Relaxed structures: Co5Cu3

Biaxial strain was applied to Co5Cu3 in the (0001) plane. Positive strain is tensile. Indices refer to the conventional cell of the ordered crystal (R-3m). On the cubic axes of the simpler crystal in which Co and Cu aren't told apart, (0001) is of the type {111}. The atoms and the rest of the lattice relaxed, so that the only stress is the imposed one.

Co5Cu3 (R-3m), +0.75% biaxial strain in the (0001) plane, spin-polarized, relaxed in PBEsol (Quantum ESPRESSO):
{"group": "R-3m", "cell": {"a": 4.981, "c": 12.122}, "sites": [["Co", "3a", 0, 0, 0], ["Co", "3b", 0, 0, 0.5], ["Co", "9d", 0, 0.5, 0.5], ["Cu", "9e", 0, 0.5, 0]]}

Co5Cu3 (R-3m), +1.5% biaxial strain in the (0001) plane, spin-polarized, relaxed in PBEsol (Quantum ESPRESSO):
{"group": "R-3m", "cell": {"a": 5.018, "c": 12.07}, "sites": [["Co", "3a", 0, 0, 0], ["Co", "3b", 0, 0, 0.5], ["Co", "9d", 0, 0.5, 0.5], ["Cu", "9e", 0, 0.5, 0]]}

Co5Cu3 (R-3m), +2.25% biaxial strain in the (0001) plane, spin-polarized, relaxed in PBEsol (Quantum ESPRESSO):
{"group": "R-3m", "cell": {"a": 5.055, "c": 12.017}, "sites": [["Co", "3a", 0, 0, 0], ["Co", "3b", 0, 0, 0.5], ["Co", "9d", 0, 0.5, 0.5], ["Cu", "9e", 0, 0.5, 0]]}

Co5Cu3 (R-3m), +2.25% biaxial strain in the (0001) plane, other dimensions held, spin-polarized, relaxed in PBEsol (Quantum ESPRESSO):
{"group": "R-3m", "cell": {"a": 5.055, "c": 12.174}, "sites": [["Co", "3a", 0, 0, 0], ["Co", "3b", 0, 0, 0.5], ["Co", "9d", 0, 0.5, 0.5], ["Cu", "9e", 0, 0.5, 0]]}
